TaRuPtCu (Pmmm)

The starting structure is a calculated one from the Alexandria database (agm005188301).

How was it computed?
The geometry is from r2SCAN (our DFT code, 500 eV cutoff) under symmetry constraints. Values from the hybrid HSE06 (our DFT code) follow a separate relaxation.

Computing times, on virtual CPUs of a shared AMD EPYC server
Method | k-points | One run
r2SCAN (our DFT code) | 11×10×9 | 50 s on 1 CPU
r2SCAN+rVV10 (our DFT code) | 11×10×9 | 23 s on 1 CPU
TM (VASP) | 11×10×9 | not given
HISS (our DFT code) | 9×8×7 | 34 s on 4 CPUs
HSE06 (our DFT code) | 9×8×7 | 34 s on 4 CPUs
One run is the wall time to compute the 4-atom cell from scratch, at fixed geometry with those k-points, plus any analysis of its bands, orbitals and charges, which differs between methods.

The plasma energy is the unscreened one, from the bands' slopes on the Fermi surface, which was sampled on a fine grid of its own, and not on the k-mesh. It is not the plasmon's energy, which is shifted by transitions between bands. Among metals that have been measured, Drude fits to optical data mostly come within 10% of such values for simple and noble metals. They are up to about 40% lower for transition metals and their compounds, and lower still for strongly correlated ones. The mean over directions is a root mean square. Spin-orbit coupling can matter with Pt and Ta: in tests on metals with 5d elements, it lowered the plasma energy by 5% typically and 17% at most. The resistivity is only the part that phonons cause in a perfect, ordered crystal, by the Boltzmann equation with harmonic phonons and no thermal expansion. In tests, half of 74 compounds measured 1.1 to 2 times r2SCAN's value, or 1.2 to 2.1 times PBEsol's, in part from their defects. A quarter measured more, carbides often several times as much, and a few about a third less than was computed. Spin-orbit coupling is left out, and can matter with Pt or Ta: in tests with Ta, W, Re, Ir and Pt, leaving it out put the resistivity 4 to 36% low. The mean over directions is the inverse of the mean conductivity, and is near a polycrystal's value. HSE06 tends to make a metal's bands too wide and its moments too large, so a GGA is often nearer to measurement.

Where are the atoms?
The crystal is orthorhombic (Pmmm). Its primitive cell in extended XYZ format, in Å:
4
Lattice="3.5823 0 0 0 3.8629 0 0 0 4.152" pbc="T T T"
Cu 0 1.931 2.076
Ru 1.791 1.931 0
Ta 0 0 0
Pt 1.791 0 2.076

What does the calculation predict?
Method | Formation energy (eV/atom) | Volume per atom (Å³) | Resistivity from phonons at 300 K (mean over directions), in μΩ cm | Drude plasma energy (mean over directions), in eV
r2SCAN | −0.419 | 14.36 | 10.3 | 3.40
HSE06 | −0.490 | 14.31 | n/a | n/a

It has no band gap in r2SCAN. It has none in HISS or HSE06 either.

What is known of its stability?
At 0 K, r2SCAN finds no imaginary vibration in a supercell of 192 atoms.